Mg5MnS6 (C2/m)

The starting structure is a calculated one from the Alexandria database (agm006124519).

Structure relaxed by HSE06 in our DFT code. Relaxed separately: the machine-learned potential SevenNet-0 and PBEsol (our DFT code).

Computing times, on virtual CPUs of a shared AMD EPYC server
Method | k-points | One run
HSE06 (our DFT code) | 5×5×4 | 60 s on 6 CPUs
HSE06 (VASP) | 2×2×2 | not given
PBEsol (our DFT code) | 5×5×4 | 63 s on 1 CPU
r2SCAN (our DFT code) | 5×5×4 | 1.9 min on 1 CPU
mTASK (VASP) | 5×5×4 | not given
MS2 (VASP) | 5×5×4 | not given
HISS (our DFT code) | 3×3×3 | 55 s on 2 CPUs
SevenNet-0 | n/a | under 1 s on 1 CPU
PBEsol+DMFT (w2dynamics) | 6×6×6 | not given
One run is the wall time to compute the 12-atom cell from scratch, at fixed geometry with those k-points, plus any analysis of its bands, orbitals and charges, which differs between methods. Semilocal runs correct the energies, forces and stresses of HSE06 (VASP) for a coarse k-mesh, and a single run's time leaves them out. DMFT's k-points and times are for primitive cells, which can have fewer atoms, and one run covers its bands and all the iterations of its loop.

The formation energy's elemental references include antiferromagnetic fcc Mn and the S8 molecule. Bulk Mg5MnS6 was computed with parallel spins. At its relaxed geometry under PBEsol, the lower of two antiparallel starts ends within 15 meV per magnetic atom, so the true order is left open.

Property | HSE06 | SevenNet-0 | PBEsol
Formation energy (eV/atom) | −1.520 | −1.256 | −1.319
Bulk modulus (GPa) | n/a | 67 | 80
Shear modulus (GPa) | n/a | 30 | 53

At 0 K, PBEsol finds no imaginary vibration at the zone centre.

{"space_group": "C2/m (No. 12)", "abc_angstrom": [6.367, 11.029, 6.367], "angles": [90, 109.47, 90], "sites": [["Mg", "2a", 0, 0, 0], ["Mg", "4g", 0, 0.3337, 0], ["Mg", "4h", 0, 0.1668, 0.5], ["S", "4i", 0.2493, 0, 0.7506], ["S", "8j", 0.2495, 0.1671, 0.2497], ["Mn", "2d", 0, 0.5, 0.5]]}

Mg has 6 S at 2.59 to 2.60 Å; Mn has 6 S at 2.60 to 2.61 Å.